Orthorhombic Li2PbO3 from first principles

This crystal was modelled from Li2GeO3 (Cmc21) by replacing Ge by Pb.

Method
VASP relaxed the cell in PBEsol, with PBE PAW potentials (Li_sv, O, Pb_d), a 520 eV cutoff, Gaussian smearing of 0.02 eV. That geometry also served for the hybrid HSE06@PBE (GPAW). A copy was also relaxed with the machine-learned potential MACE-MPA-0.

Computing times, on virtual CPUs of a shared server
Method | k-points | One run
PBEsol (VASP) | 5×5×5 | not given
r2SCAN+D3(BJ) (GPAW) | 5×5×5 | 7.7 min on 4 CPUs
HSE06@PBE (GPAW) | 3×3×3 | 2.2 min on 4 CPUs
MACE-MPA-0 | n/a | under 1 s on 1 CPU
One run is the wall time to compute the 12-atom cell from scratch, at fixed geometry with those k-points, plus any analysis of its bands, orbitals and charges, which differs between methods.

Spin-orbit coupling is left out of the properties listed below, though the crystal holds Pb.

Structure
The crystal is orthorhombic (Cmc21). Its primitive cell in POSCAR format:
Li2PbO3
1.0
-2.8159 -5.1254 0
2.8159 -5.1254 0
0 0 5.1886
Li O Pb
4 6 2
Direct
0.5105 0.8498 0.4866
0.4895 0.1502 0.9866
0.8498 0.5105 0.9866
0.1502 0.4895 0.4866
0.1686 0.8314 0.5836
0.1732 0.4813 0.1132
0.5187 0.8268 0.1132
0.8314 0.1686 0.0836
0.4813 0.1732 0.6132
0.8268 0.5187 0.6132
0.2079 0.7921 0.9986
0.7921 0.2079 0.4986

Stability
At 0 K, MACE-MPA-0 finds no imaginary vibration in a supercell of 24 atoms.

Properties
Property | Method and value
Band gap (eV) | PBEsol gives 1.10, HSE06@PBE gives 2.52
Formation energy (eV/atom) | PBEsol gives −1.464, MACE-MPA-0 gives −1.541
Volume per atom (Å³) | PBEsol gives 12.48, MACE-MPA-0 gives 12.99
Bulk modulus (GPa) | MACE-MPA-0 gives 60
Harmonic-mean electron mass (m_e) | PBEsol gives 0.452

In PBEsol the gap is nearly direct; the valence edge is mainly O p.